Tetragonal PbZnTe2 from first principles

PbZnTe2 was built from PbCdTe2 (I4/mcm; itself made from InTe by substitution) by replacing Cd by Zn.

PBEsol: plane-wave DFT (GPAW), gave the structure
PET-MAD-S 1.6: machine-learned potential, relaxed for itself

Computing times, on virtual CPUs of a shared server
Method | k-points | One run
PBEsol (GPAW) | 5×5×5 | 2.5 min on 2 CPUs
PET-MAD-S 1.6 | n/a | under 1 s on 1 CPU
One run is the wall time to compute the 8-atom cell from scratch, at fixed geometry with those k-points, plus any analysis of its bands, orbitals and charges, which differs between methods.

A machine-learned potential finds that this structure, once disturbed, distorts and gains at least 34 meV per atom.

data_PbZnTe2
_symmetry_space_group_name_H-M 'I4/mcm'
_symmetry_Int_Tables_number 140
_cell_length_a 7.866
_cell_length_b 7.866
_cell_length_c 6.992
_cell_angle_alpha 90
_cell_angle_beta 90
_cell_angle_gamma 90
loop_
_atom_site_label
_atom_site_fract_x
_atom_site_fract_y
_atom_site_fract_z
Zn1 0 0.5 0.25
Te1 0.3179 0.1821 0
Pb1 0 0 0.25

Zn has 4 Te at 2.68 Å.

At 0 K, PET-MAD-S 1.6 finds it unstable, with imaginary vibration at the zone centre (down to 55i cm⁻¹).

Formation energy (eV/atom): PBEsol gives −0.270, PET-MAD-S 1.6 gives −0.389
Volume per atom (Å³): PBEsol gives 27.04, PET-MAD-S 1.6 gives 28.75

It has no band gap in PBEsol.